Y2AgGa (P4/mmm)

The starting structure is that of YZn (Pm-3m), with Zn replaced by equal parts of Ag and Ga in one ordered arrangement.

PBEsol: plane-wave DFT (VASP), gave the structure
PET-OMat-S: machine-learned potential, relaxed for itself
LAK: meta-GGA DFT (VASP), relaxed for itself
PBE: plane-wave DFT (Quantum ESPRESSO), relaxed for itself

Computing times, on virtual CPUs of a shared server
Method | k-points | One run
PBEsol (VASP) | 10×10×5 | not given
PBE (Quantum ESPRESSO) | 10×10×5 | 79 s on 4 CPUs
LAK (VASP) | 10×10×5 | not given
PET-OMat-S | n/a | under 1 s on 1 CPU
One run is the wall time to compute the 4-atom cell from scratch, at fixed geometry with those k-points, plus any analysis of its bands, orbitals and charges, which differs between methods.

The density of states is a broadened average over interpolated bands, and can be 20% or more from the value at the Fermi level itself. The Fermi velocity is from interpolated bands, which at times puts it 10 to 20% too low.

Property | PBEsol | PET-OMat-S | LAK | PBE
Formation energy (eV/atom) | −0.501 | −0.482 | −0.454 | −0.488
Volume per atom (Å³) | 22.44 | 23.55 | 24.57 | 23.57
Bulk modulus (GPa) | 73 | 63 | n/a | n/a
Density of states at E_F (states/eV per atom) | 0.66 | n/a | 0.59 | 0.68
Shear modulus (GPa) | 34 | 24 | n/a | n/a
Debye temperature from elasticity (K) | 270 | 228 | n/a | n/a
Highest phonon at Γ (cm⁻¹) | 157 | 148 | n/a | n/a
Mean Fermi velocity (10⁵ m/s) | 3.4 | n/a | 4.1 | 3.4

It has no band gap in PBEsol, and the states at the Fermi level are mainly Y d.

At 0 K, PBEsol finds no imaginary vibration at the zone centre.

data_Y2AgGa
_symmetry_space_group_name_H-M 'P4/mmm'
_symmetry_Int_Tables_number 123
_cell_length_a 3.491
_cell_length_b 3.491
_cell_length_c 7.365
_cell_angle_alpha 90
_cell_angle_beta 90
_cell_angle_gamma 90
loop_
_atom_site_label
_atom_site_fract_x
_atom_site_fract_y
_atom_site_fract_z
Ga1 0.5 0.5 0.5
Y1 0 0 0.254
Ag1 0.5 0.5 0